Crystal record: Cu2CoAlO4 (P-3m1)

This crystal was modelled from Cu2FeAlO4 (P-3m1) by replacing Fe by Co.

How was it computed?
The geometry is from r2SCAN (VASP, 520 eV cutoff) under symmetry constraints. Single-point runs followed with the hybrid HSE06 (VASP). Values from PBEsol (VASP) follow a separate relaxation.

Computing times, on virtual CPUs of a shared Intel Xeon server
Method | k-points | One run
r2SCAN (VASP) | 16×16×4 | not given
r2SCAN (GPAW) | 16×16×4 | 5 min on 8 CPUs
PBEsol (VASP) | 16×16×4 | not given
LAK (VASP) | 16×16×4 | not given
MS-PBEl (VASP) | 16×16×4 | not given
HSE06 (VASP) | 9×9×2 | not given
RPA@r2SCAN (VASP) | n/a | not given
One run is the wall time to compute the 8-atom cell from scratch, at fixed geometry with those k-points, plus any analysis of its bands, orbitals and charges, which differs between methods. The RPA's time for a cell covers about twenty starts of its program, on the primitive cell and several k-meshes, which count as one run.

The properties listed below are for a state with no moment on Co.

What does the calculation predict?
Property | Method and value
Band gap (eV) | r2SCAN gives 1.34, HSE06 gives 2.66, PBEsol gives 0.81
Formation energy (eV/atom) | r2SCAN gives −1.737, PBEsol gives −1.559
Volume per atom (Å³) | r2SCAN gives 9.86, PBEsol gives 9.80
Harmonic-mean electron mass (m_e) | r2SCAN gives 1.383, PBEsol gives 1.257

In r2SCAN the gap is indirect; the valence edge is mainly Cu d and Co d; the conduction edge is mainly Co d. PBEsol+DMFT in the program w2dynamics has no result, as its Monte Carlo chains stayed in different states.

What is known of its stability?
At 0 K, the machine-learned potential CHGNet 0.3.0 finds no imaginary vibration in a supercell of 32 atoms. The RPA's numerical error is about 5 meV per atom in a crystal with a clear gap and 15 in one without (40 in a magnetic metal), or at times three times that, so it doesn't resolve smaller differences. Its formation energies count from magnetic elements whose own energies can be 0.1 to 0.2 eV per atom off. In RPA@r2SCAN (VASP), at the r2SCAN geometry, this crystal's formation energy from the elements is −1.702 eV/atom.

Where are the atoms?
The crystal is trigonal (P-3m1). Its primitive cell in JSON:
{"lattice_angstrom": [[-2.8395, 0.0, 0.0], [1.4197, 0.0, -2.4591], [0.0, -11.2972, 0.0]], "species": ["O", "O", "O", "O", "Al", "Co", "Cu", "Cu"], "fractional": [[0.3333, 0.6667, 0.0863], [0.6667, 0.3333, 0.9137], [0.3333, 0.6667, 0.4147], [0.6667, 0.3333, 0.5853], [0.0, 0.0, 0.5], [0.0, 0.0, 0.0], [0.3333, 0.6667, 0.249], [0.6667, 0.3333, 0.751]]}